Crystal record: ZrTiPdIn (P4mm)

ZrTiPdIn was built from ZrTiCuIn (P4mm) by replacing Cu by Pd.

Structure relaxed by PBEsol in our DFT code. Relaxed separately: the machine-learned potential MACE-MPA-0.

Computing times, on virtual CPUs of a shared Intel Xeon server
Method | k-points | One run
PBEsol (our DFT code) | 13×13×5 | 48 s on 1 CPU
rSCAN (GPAW) | 13×13×5 | not given
mBEEF (VASP) | 13×13×5 | not given
HSE06 (our DFT code) | 11×11×4 | 1.9 min on 4 CPUs
HSEsol (our DFT code) | 11×11×4 | 1.7 min on 4 CPUs
MACE-MPA-0 | n/a | under 1 s on 1 CPU
One run is the wall time to compute the 4-atom cell from scratch, at fixed geometry with those k-points, plus any analysis of its bands, orbitals and charges, which differs between methods.

The plasma energy is the unscreened one, from the bands' slopes on the Fermi surface, which was sampled on a fine grid of its own, and not on the k-mesh. It is not the plasmon's energy, which is shifted by transitions between bands. Among metals that have been measured, Drude fits to optical data mostly come within 10% of such values for simple and noble metals. They are up to about 40% lower for transition metals and their compounds, and lower still for strongly correlated ones. The mean over directions is a root mean square. The resistivity is only the part that phonons cause in a perfect, ordered crystal, by the Boltzmann equation with harmonic phonons and no thermal expansion. In tests, half of 74 compounds measured 1.1 to 2 times r2SCAN's value, or 1.2 to 2.1 times PBEsol's, in part from their defects. A quarter measured more, carbides often several times as much, and a few about a third less than was computed. The mean over directions is the inverse of the mean conductivity, and is near a polycrystal's value.

The crystal is tetragonal, P4mm (No. 99), with a = 3.011 Å, c = 7.985 Å. Its sites are Ti 1a (0, 0, 0.449); Pd 1b (1/2, 1/2, 0.242); Zr 1a (0, 0, 0.993); In 1b (1/2, 1/2, 0.708).

At 0 K, PBEsol finds no imaginary vibration in a supercell of 128 atoms.

Property | PBEsol | MACE-MPA-0
Formation energy (eV/atom) | −0.433 | −0.399
Volume per atom (Å³) | 18.10 | 18.91
Resistivity from phonons at 300 K (mean over directions), in μΩ cm | 36.7 | n/a
Drude plasma energy (mean over directions), in eV | 4.04 | n/a

It has no band gap in PBEsol, and the states at the Fermi level are mainly Ti d and Zr d. It has none in HSE06 or HSEsol either.